Relaxed structures: Mo5Sn

In Mo5Sn, a fraction x of the Mo atoms was replaced by V. Every composition used one cell of 6 atoms with 5 of these sites, and the atoms and the lattice relaxed.

VMo4Sn (Cmmm), relaxed in PBEsol (VASP):
{"group": "Cmmm", "cell": {"a": 4.398, "b": 13.168, "c": 3.242}, "sites": [["Mo", "4i", 0, 0.3268, 0], ["Mo", "4j", 0, 0.1624, 0.5], ["Sn", "2c", 0, 0.5, 0.5], ["V", "2a", 0, 0, 0]]}

V3Mo2Sn (Cmmm), relaxed in PBEsol (VASP):
{"group": "Cmmm", "cell": {"a": 4.34, "b": 12.872, "c": 3.183}, "sites": [["Mo", "4j", 0, 0.1637, 0.5], ["Sn", "2c", 0, 0.5, 0.5], ["V", "2a", 0, 0, 0], ["V", "4i", 0, 0.3231, 0]]}

V4MoSn (Amm2), relaxed in PBEsol (VASP):
{"group": "Amm2", "cell": {"a": 3.171, "b": 4.333, "c": 12.648}, "sites": [["Mo", "2b", 0.5, 0, 0.8358], ["Sn", "2b", 0.5, 0, 0.5005], ["V", "2a", 0, 0, 0.0034], ["V", "2a", 0, 0, 0.319], ["V", "2a", 0, 0, 0.6786], ["V", "2b", 0.5, 0, 0.1626]]}
